Relaxed structures: Sr2Ir3Rh

In Sr2Ir3Rh, every Rh atom was replaced by Cu, Ag or Au. Each began in the structure of Sr2Ir3Rh, and the atoms and the lattice relaxed within its symmetry.

Sr2Ir3Rh (R-3m), relaxed in SG4 (VASP):
{"group": "R-3m", "cell": {"a": 5.353, "c": 13.482}, "sites": [["Ir", "9d", 0, 0.5, 0.5], ["Rh", "3a", 0, 0, 0], ["Sr", "6c", 0, 0, 0.3752]]}

Sr2Ir3Rh (R-3m), relaxed in vdW-DF-cx (SIESTA):
{"group": "R-3m", "cell": {"a": 5.368, "c": 13.496}, "sites": [["Ir", "9d", 0, 0.5, 0.5], ["Rh", "3a", 0, 0, 0], ["Sr", "6c", 0, 0, 0.3752]]}

Sr2Ir3Cu (R-3m), relaxed in SG4 (VASP):
{"group": "R-3m", "cell": {"a": 5.379, "c": 13.187}, "sites": [["Cu", "3a", 0, 0, 0], ["Ir", "9d", 0, 0.5, 0.5], ["Sr", "6c", 0, 0, 0.3768]]}

Sr2Ir3Cu (R-3m), relaxed in r2SCAN (our DFT code):
{"group": "R-3m", "cell": {"a": 5.425, "c": 13.229}, "sites": [["Cu", "3a", 0, 0, 0], ["Ir", "9d", 0, 0.5, 0.5], ["Sr", "6c", 0, 0, 0.3769]]}

Sr2Ir3Cu (R-3m), relaxed in vdW-DF-cx (SIESTA):
{"group": "R-3m", "cell": {"a": 5.405, "c": 13.174}, "sites": [["Cu", "3a", 0, 0, 0], ["Ir", "9d", 0, 0.5, 0.5], ["Sr", "6c", 0, 0, 0.3769]]}

Sr2Ir3Ag (R-3m), relaxed in SG4 (VASP):
{"group": "R-3m", "cell": {"a": 5.401, "c": 13.773}, "sites": [["Ag", "3a", 0, 0, 0], ["Ir", "9d", 0, 0.5, 0.5], ["Sr", "6c", 0, 0, 0.3789]]}

Sr2Ir3Ag (R-3m), relaxed in r2SCAN (our DFT code):
{"group": "R-3m", "cell": {"a": 5.441, "c": 13.891}, "sites": [["Ag", "3a", 0, 0, 0], ["Ir", "9d", 0, 0.5, 0.5], ["Sr", "6c", 0, 0, 0.3794]]}

Sr2Ir3Ag (R-3m), relaxed in vdW-DF-cx (SIESTA):
{"group": "R-3m", "cell": {"a": 5.424, "c": 13.807}, "sites": [["Ag", "3a", 0, 0, 0], ["Ir", "9d", 0, 0.5, 0.5], ["Sr", "6c", 0, 0, 0.3791]]}

Sr2Ir3Au (R-3m), relaxed in SG4 (VASP):
{"group": "R-3m", "cell": {"a": 5.423, "c": 13.578}, "sites": [["Au", "3a", 0, 0, 0], ["Ir", "9d", 0, 0.5, 0.5], ["Sr", "6c", 0, 0, 0.3776]]}

Sr2Ir3Au (R-3m), relaxed in r2SCAN (our DFT code):
{"group": "R-3m", "cell": {"a": 5.464, "c": 13.684}, "sites": [["Au", "3a", 0, 0, 0], ["Ir", "9d", 0, 0.5, 0.5], ["Sr", "6c", 0, 0, 0.3779]]}

Sr2Ir3Au (R-3m), relaxed in vdW-DF-cx (SIESTA):
{"group": "R-3m", "cell": {"a": 5.443, "c": 13.681}, "sites": [["Au", "3a", 0, 0, 0], ["Ir", "9d", 0, 0.5, 0.5], ["Sr", "6c", 0, 0, 0.3781]]}
